Relaxed structures: Mg2Sc3Hf

In Mg2Sc3Hf, one Mg atom in 8 was replaced by Cu or In. All runs used one cell of 24 atoms, in which the atoms and the lattice relaxed.

Mg2Sc3Hf (P4/mmm), relaxed in HSE06:
{"group": "P4/mmm", "cell": {"a": 3.257, "c": 13.326}, "sites": [["Hf", "1d", 0.5, 0.5, 0.5], ["Mg", "2h", 0.5, 0.5, 0.1653], ["Sc", "1a", 0, 0, 0], ["Sc", "2g", 0, 0, 0.3375]]}

Mg2Sc3Hf (P4/mmm), relaxed in HISS:
{"group": "P4/mmm", "cell": {"a": 3.28, "c": 13.203}, "sites": [["Hf", "1d", 0.5, 0.5, 0.5], ["Mg", "2h", 0.5, 0.5, 0.1655], ["Sc", "1a", 0, 0, 0], ["Sc", "2g", 0, 0, 0.3372]]}

Cu substituting for Mg in Mg2Sc3Hf (P4/mmm), 1 in 8, relaxed in r2SCAN:
{"group": "I4mm", "cell": {"a": 6.496, "c": 25.93}, "sites": [["Cu", "2a", 0, 0, 0.3282], ["Hf", "2a", 0, 0, 0.4988], ["Hf", "2a", 0, 0, 0.9976], ["Hf", "4b", 0, 0.5, 0.4975], ["Mg", "2a", 0, 0, 0.1686], ["Mg", "2a", 0, 0, 0.6711], ["Mg", "2a", 0, 0, 0.833], ["Mg", "4b", 0, 0.5, 0.17], ["Mg", "4b", 0, 0.5, 0.3336], ["Sc", "8c", 0.2426, 0.2426, 0.2556], ["Sc", "8c", 0.2431, 0.2431, 0.4135], ["Sc", "8c", 0.2498, 0.2498, 0.081]]}

Cu substituting for Mg in Mg2Sc3Hf (P4/mmm), 1 in 8, relaxed in PBEsol:
{"group": "I4mm", "cell": {"a": 6.401, "c": 25.837}, "sites": [["Cu", "2a", 0, 0, 0.3281], ["Hf", "2a", 0, 0, 0.4988], ["Hf", "2a", 0, 0, 0.9973], ["Hf", "4b", 0, 0.5, 0.4974], ["Mg", "2a", 0, 0, 0.1682], ["Mg", "2a", 0, 0, 0.6708], ["Mg", "2a", 0, 0, 0.8333], ["Mg", "4b", 0, 0.5, 0.1697], ["Mg", "4b", 0, 0.5, 0.334], ["Sc", "8c", 0.2427, 0.2427, 0.2556], ["Sc", "8c", 0.2435, 0.2435, 0.4146], ["Sc", "8c", 0.2499, 0.2499, 0.0801]]}

Cu substituting for Mg in Mg2Sc3Hf (P4/mmm), 1 in 8, relaxed in r2SCAN+SOC:
{"group": "I4mm", "cell": {"a": 6.499, "c": 25.877}, "sites": [["Cu", "2a", 0, 0, 0.3282], ["Hf", "2a", 0, 0, 0.4989], ["Hf", "2a", 0, 0, 0.9975], ["Hf", "4b", 0, 0.5, 0.4975], ["Mg", "2a", 0, 0, 0.1685], ["Mg", "2a", 0, 0, 0.6711], ["Mg", "2a", 0, 0, 0.8331], ["Mg", "4b", 0, 0.5, 0.1699], ["Mg", "4b", 0, 0.5, 0.3337], ["Sc", "8c", 0.2427, 0.2427, 0.2557], ["Sc", "8c", 0.2432, 0.2432, 0.4137], ["Sc", "8c", 0.2499, 0.2499, 0.0808]]}

Cu substituting for Mg in Mg2Sc3Hf (P4/mmm), 1 in 8, relaxed in HSE06:
{"group": "I4mm", "cell": {"a": 6.533, "c": 25.885}, "sites": [["Cu", "2a", 0, 0, 0.3287], ["Hf", "2a", 0, 0, 0.4988], ["Hf", "2a", 0, 0, 0.9984], ["Hf", "4b", 0, 0.5, 0.4981], ["Mg", "2a", 0, 0, 0.1689], ["Mg", "2a", 0, 0, 0.6708], ["Mg", "2a", 0, 0, 0.8329], ["Mg", "4b", 0, 0.5, 0.1699], ["Mg", "4b", 0, 0.5, 0.3332], ["Sc", "8c", 0.2436, 0.2436, 0.4134], ["Sc", "8c", 0.2438, 0.2438, 0.2551], ["Sc", "8c", 0.2495, 0.2495, 0.0813]]}

Cu substituting for Mg in Mg2Sc3Hf (P4/mmm), 1 in 8, relaxed in HISS:
{"group": "I4mm", "cell": {"a": 6.576, "c": 25.642}, "sites": [["Cu", "2a", 0, 0, 0.329], ["Hf", "2a", 0, 0, 0.4987], ["Hf", "2a", 0, 0, 0.9986], ["Hf", "4b", 0, 0.5, 0.4981], ["Mg", "2a", 0, 0, 0.1691], ["Mg", "2a", 0, 0, 0.6709], ["Mg", "2a", 0, 0, 0.833], ["Mg", "4b", 0, 0.5, 0.1701], ["Mg", "4b", 0, 0.5, 0.3332], ["Sc", "8c", 0.2429, 0.2429, 0.4125], ["Sc", "8c", 0.2437, 0.2437, 0.2555], ["Sc", "8c", 0.2494, 0.2494, 0.0814]]}

In substituting for Mg in Mg2Sc3Hf (P4/mmm), 1 in 8, relaxed in r2SCAN:
{"group": "I4mm", "cell": {"a": 6.497, "c": 26.409}, "sites": [["Hf", "2a", 0, 0, 0.4996], ["Hf", "2a", 0, 0, 0.9992], ["Hf", "4b", 0, 0.5, 0.4987], ["In", "2a", 0, 0, 0.3326], ["Mg", "2a", 0, 0, 0.1673], ["Mg", "2a", 0, 0, 0.6684], ["Mg", "2a", 0, 0, 0.8327], ["Mg", "4b", 0, 0.5, 0.1681], ["Mg", "4b", 0, 0.5, 0.3333], ["Sc", "8c", 0.2484, 0.2484, 0.2523], ["Sc", "8c", 0.2494, 0.2494, 0.4169], ["Sc", "8c", 0.2498, 0.2498, 0.5808]]}

In substituting for Mg in Mg2Sc3Hf (P4/mmm), 1 in 8, relaxed in PBEsol:
{"group": "I4mm", "cell": {"a": 6.414, "c": 26.233}, "sites": [["Hf", "2a", 0, 0, 0.4997], ["Hf", "2a", 0, 0, 0.9993], ["Hf", "4b", 0, 0.5, 0.4988], ["In", "2a", 0, 0, 0.3327], ["Mg", "2a", 0, 0, 0.1671], ["Mg", "2a", 0, 0, 0.6683], ["Mg", "2a", 0, 0, 0.8328], ["Mg", "4b", 0, 0.5, 0.168], ["Mg", "4b", 0, 0.5, 0.3334], ["Sc", "8c", 0.2481, 0.2481, 0.2522], ["Sc", "8c", 0.2493, 0.2493, 0.4176], ["Sc", "8c", 0.2498, 0.2498, 0.5802]]}

In substituting for Mg in Mg2Sc3Hf (P4/mmm), 1 in 8, relaxed in r2SCAN+SOC:
{"group": "I4mm", "cell": {"a": 6.501, "c": 26.355}, "sites": [["Hf", "2a", 0, 0, 0.4997], ["Hf", "2a", 0, 0, 0.9992], ["Hf", "4b", 0, 0.5, 0.4987], ["In", "2a", 0, 0, 0.3327], ["Mg", "2a", 0, 0, 0.1672], ["Mg", "2a", 0, 0, 0.6683], ["Mg", "2a", 0, 0, 0.8327], ["Mg", "4b", 0, 0.5, 0.168], ["Mg", "4b", 0, 0.5, 0.3333], ["Sc", "8c", 0.2483, 0.2483, 0.2523], ["Sc", "8c", 0.2494, 0.2494, 0.417], ["Sc", "8c", 0.2498, 0.2498, 0.5807]]}

In substituting for Mg in Mg2Sc3Hf (P4/mmm), 1 in 8, relaxed in HSE06:
{"group": "I4mm", "cell": {"a": 6.534, "c": 26.294}, "sites": [["Hf", "2a", 0, 0, 0.4993], ["Hf", "2a", 0, 0, 0.9994], ["Hf", "4b", 0, 0.5, 0.4986], ["In", "2a", 0, 0, 0.3324], ["Mg", "2a", 0, 0, 0.1677], ["Mg", "2a", 0, 0, 0.6687], ["Mg", "2a", 0, 0, 0.8325], ["Mg", "4b", 0, 0.5, 0.1683], ["Mg", "4b", 0, 0.5, 0.3332], ["Sc", "8c", 0.2486, 0.2486, 0.2527], ["Sc", "8c", 0.2497, 0.2497, 0.4164], ["Sc", "8c", 0.2498, 0.2498, 0.5809]]}

In substituting for Mg in Mg2Sc3Hf (P4/mmm), 1 in 8, relaxed in HISS:
{"group": "I4mm", "cell": {"a": 6.618, "c": 25.718}, "sites": [["Hf", "2a", 0, 0, 0.4989], ["Hf", "2a", 0, 0, 0.9998], ["Hf", "4b", 0, 0.5, 0.4984], ["In", "2a", 0, 0, 0.3324], ["Mg", "2a", 0, 0, 0.1676], ["Mg", "2a", 0, 0, 0.6688], ["Mg", "2a", 0, 0, 0.8324], ["Mg", "4b", 0, 0.5, 0.1684], ["Mg", "4b", 0, 0.5, 0.3333], ["Sc", "8c", 0.2489, 0.2489, 0.2528], ["Sc", "8c", 0.2498, 0.2498, 0.5815], ["Sc", "8c", 0.2499, 0.2499, 0.4157]]}
